Relaxed structures: PtTe

Films of PtTe with (10-10) faces were cut to different thicknesses. Each has the bulk's composition, and bare surfaces. The in-plane lattice was held at the bulk's, and all atoms relaxed.

The (10-10) surface of PtTe (P63/mmc), 3.7 Å film, relaxed in r2SCAN (VASP):
4
Lattice="4.2387 0 0 0 5.6299 0 0 0 15.4373" pbc="T T F"
Te 0 1.407 6.687
Pt 2.119 0 7.719
Pt 2.119 2.815 7.719
Te 0 4.222 8.751

The (10-10) surface of PtTe (P63/mmc), 3.7 Å film, relaxed in PBEsol (VASP):
4
Lattice="4.2207 0 0 0 5.5458 0 0 0 15.4373" pbc="T T F"
Te 0 1.386 6.703
Pt 2.11 0 7.719
Pt 2.11 2.773 7.719
Te 0 4.159 8.734

The (10-10) surface of PtTe (P63/mmc), 7.3 Å film, relaxed in r2SCAN (VASP):
8
Lattice="4.2387 0 0 0 5.6299 0 0 0 19.0932" pbc="T T F"
Te 0 1.407 6.597
Pt 2.119 0.004 7.748
Pt 2.119 2.811 7.748
Te 0 4.222 8.785
Te 2.119 1.407 10.309
Pt 0 2.819 11.345
Pt 0 5.626 11.345
Te 2.119 4.222 12.496

The (10-10) surface of PtTe (P63/mmc), 11.0 Å film, relaxed in r2SCAN (VASP):
12
Lattice="4.2387 0 0 0 5.6299 0 0 0 22.7492" pbc="T T F"
Te 0 1.407 6.566
Pt 2.119 2.817 7.735
Pt 2.119 5.628 7.735
Te 0 4.222 8.8
Te 2.119 1.407 10.234
Pt 0 0 11.375
Pt 0 2.815 11.375
Te 2.119 4.222 12.515
Te 0 1.407 13.949
Pt 2.119 0.002 15.015
Pt 2.119 2.813 15.015
Te 0 4.222 16.183

The (10-10) surface of PtTe (P63/mmc), 14.6 Å film, relaxed in r2SCAN (VASP):
16
Lattice="4.2387 0 0 0 5.6299 0 0 0 26.4051" pbc="T T F"
Te 0 1.407 6.569
Pt 2.119 2.824 7.723
Pt 2.119 5.621 7.723
Te 0 4.222 8.816
Te 2.119 1.407 10.208
Pt 0 2.818 11.338
Pt 0 5.627 11.338
Te 2.119 4.222 12.556
Te 0 1.407 13.849
Pt 2.119 0.003 15.067
Pt 2.119 2.812 15.067
Te 0 4.222 16.197
Te 2.119 1.407 17.589
Pt 0 0.009 18.682
Pt 0 2.806 18.682
Te 2.119 4.222 19.836
